Ti3Cu4Ga2 (P-62m)

This crystal was modelled from Ti3Cu4Ge2 (P-62m) by replacing Ge by Ga.

Method
Structure relaxed by r2SCAN in a DFT program. Relaxed separately: the hybrid HSE06 and PBEsol.

Computing times, on virtual CPUs of a shared AMD EPYC server
Method | k-points | One run
r2SCAN | 6×6×8 | 68 s on 1 CPU
PBEsol | 6×6×8 | 42 s on 1 CPU
r2SCAN+SOC | 6×6×8 | 98 s on 2 CPUs
HSE06 | 6×6×8 | 67 s on 8 CPUs
HSE12s | 6×6×8 | 72 s on 8 CPUs
One run is the wall time to compute the 9-atom cell from scratch, at fixed geometry with those k-points, plus any analysis of its bands, orbitals and charges, which differs between methods.

The resistivity is only the part that phonons cause in a perfect, ordered crystal, by the Boltzmann equation with harmonic phonons and no thermal expansion. In tests, half of 74 compounds measured 1.1 to 2 times r2SCAN's value, or 1.2 to 2.1 times PBEsol's, in part from their defects. A quarter measured more, carbides often several times as much, and a few about a third less than was computed. The mean over directions is the inverse of the mean conductivity, and is near a polycrystal's value. HSE06 tends to make a metal's bands too wide and its moments too large, so a GGA is often nearer to measurement.

Structure
The crystal is hexagonal (P-62m). Its primitive cell in POSCAR format:
Ti3Cu4Ga2
1.0
6.264 0 0
-3.132 5.4247 0
0 0 3.7359
Ti Cu Ga
3 4 2
Direct
0.407 0 0
0.593 0.593 0
0 0.407 0
0 0 0
0.7573 0 0.5
0.2427 0.2427 0.5
0 0.7573 0.5
0.3333 0.6667 0.5
0.6667 0.3333 0.5

Properties
Property | Method and value
Formation energy (eV/atom) | r2SCAN gives −0.270, HSE06 gives −0.214, PBEsol gives −0.268
Volume per atom (Å³) | r2SCAN gives 14.11, HSE06 gives 14.29, PBEsol gives 13.87
Resistivity from phonons at 300 K (mean over directions), in μΩ cm | r2SCAN gives 48.5, PBEsol gives 49.3
Bulk modulus (GPa) | PBEsol gives 145

It has no band gap in r2SCAN, and the states at the Fermi level are mainly Ti d. It has none in HSE06 or HSE12s either.

Stability
At 0 K, r2SCAN finds no imaginary vibration in a supercell of 144 atoms.